Relaxed structures: La2SbSe

The outermost plane of La on both faces of a (11-20) film of La2SbSe was replaced by Ce, Pr or Nd. The film has 16 atoms in its cell. They relaxed, at the in-plane lattice that an earlier step gave it.

A (11-20) film of La2SbSe, about 9 Å thick ({110} on the underlying cubic axes), relaxed in PBEsol:
16
Lattice="7.6037 0.0007 0 -2.5796 7.2231 0 0 0 19.6434" pbc="T T F"
Sb -1.29 3.612 6.319
Se 3.802 0 6.56
La 1.37 1.855 6.716
La 3.654 5.369 6.716
La 4.987 1.801 8.648
La 0.037 5.423 8.648
Sb 0 0 8.72
Se 2.512 3.612 8.771
Se 3.802 0 10.872
Sb -1.29 3.612 10.924
La 1.327 1.811 10.995
La 3.698 5.412 10.995
La 4.944 1.758 12.927
La 0.08 5.466 12.927
Se 2.512 3.612 13.083
Sb 0 0 13.324

A (11-20) film of La2SbSe, about 9 Å thick ({110} on the underlying cubic axes), with Ce for the outermost La, spin-polarized, relaxed in PBEsol:
16
Lattice="7.6037 0.0007 0 -2.5796 7.2231 0 0 0 20.0051" pbc="T T F"
Sb -1.29 3.612 6.537
Se 3.802 0 6.77
Ce 1.394 1.893 6.913
Ce 3.63 5.331 6.913
Sb 0 0 8.846
La 4.994 1.799 8.839
La 0.03 5.425 8.839
Se 2.512 3.612 8.945
Se 3.802 0 11.06
La 1.32 1.813 11.166
Sb -1.29 3.612 11.159
La 3.704 5.411 11.166
Ce 4.92 1.72 13.092
Ce 0.104 5.504 13.092
Se 2.512 3.612 13.235
Sb 0 0 13.468
